Crystal record: Zr7Co6 (R-3m)

Zr7Co6 was derived from Nb7Co6 (R-3m) by replacing Nb by Zr.

Structure relaxed by PBEsol in the program GPAW. Relaxed separately: the machine-learned potential MACE-MPA-0, r2SCAN (VASP) and PBE (VASP).

Computing times, on virtual CPUs of a shared server
Method | k-points | One run
PBEsol (GPAW) | 8×8×8 | 9 min on 8 CPUs
PBE (VASP) | 8×8×8 | not given
r2SCAN (VASP) | 8×8×8 | not given
MACE-MPA-0 | n/a | under 1 s on 1 CPU
One run is the wall time to compute the 13-atom cell from scratch, at fixed geometry with those k-points, plus any analysis of its bands, orbitals and charges, which differs between methods.

The density of states is a broadened average over interpolated bands, and can be 20% or more from the value at the Fermi level itself. The properties listed below are for a state with no moment on Co.

The crystal is trigonal (R-3m). Its primitive cell in extended XYZ format, in Å:
13
Lattice="0 0 5.1821 0 -4.4878 2.591 8.7443 1.4959 -2.591" pbc="T T T"
Co 2.062 -3.73 3.904
Co 2.062 -3.73 6.46
Co 2.062 -1.516 5.182
Co 6.682 0.738 1.278
Co 6.682 0.738 -1.278
Co 6.682 -1.476 0
Zr 0 0 0
Zr 4.352 -2.992 5.182
Zr 4.392 0 0
Zr 8.589 -1.496 2.591
Zr 0.155 -1.496 2.591
Zr 5.814 -1.496 2.591
Zr 2.931 -1.496 2.591

Formation energy (eV/atom): PBEsol gives −0.290, MACE-MPA-0 gives −0.224, PBE gives −0.257
Volume per atom (Å³): PBEsol gives 15.64, MACE-MPA-0 gives 16.51, r2SCAN gives 16.11, PBE gives 16.32
Bulk modulus (GPa): MACE-MPA-0 gives 136
Density of states within 0.4 eV of E_F (states/eV per atom): PBEsol gives 0.98, r2SCAN gives 0.90, PBE gives 1.04

It has no band gap in PBEsol, and the states at the Fermi level are mainly Co d and Zr d.

At 0 K, MACE-MPA-0 finds no imaginary vibration in a supercell of 52 atoms.